Relaxed structures: InSbNi2O6

Biaxial strain was applied to InSbNi2O6 in the (0001) plane. Positive strain is tensile. Indices refer to the conventional cell of the ordered crystal (R3). The atoms and the rest of the lattice relaxed, so that the only stress is the imposed one.

InSbNi2O6 (R3), -3% biaxial strain in the (0001) plane, spin-polarized, relaxed in PBEsol (VASP):
{"group": "R3", "cell": {"a": 5.048, "c": 14.477}, "sites": [["In", "3a", 0, 0, 0.2033], ["Ni", "3a", 0, 0, 0.0031], ["Ni", "3a", 0, 0, 0.4986], ["O", "9b", 0.005, 0.3158, 0.0931], ["O", "9b", 0.0239, 0.6369, 0.2656], ["Sb", "3a", 0, 0, 0.6953]]}

InSbNi2O6 (R3), -3% biaxial strain in the (0001) plane, other dimensions held, spin-polarized, relaxed in PBEsol (VASP):
{"group": "R3", "cell": {"a": 5.048, "c": 13.977}, "sites": [["In", "3a", 0, 0, 0.2063], ["Ni", "3a", 0, 0, 0.0024], ["Ni", "3a", 0, 0, 0.497], ["O", "9b", 0.0072, 0.316, 0.0933], ["O", "9b", 0.0235, 0.6342, 0.2646], ["Sb", "3a", 0, 0, 0.6969]]}
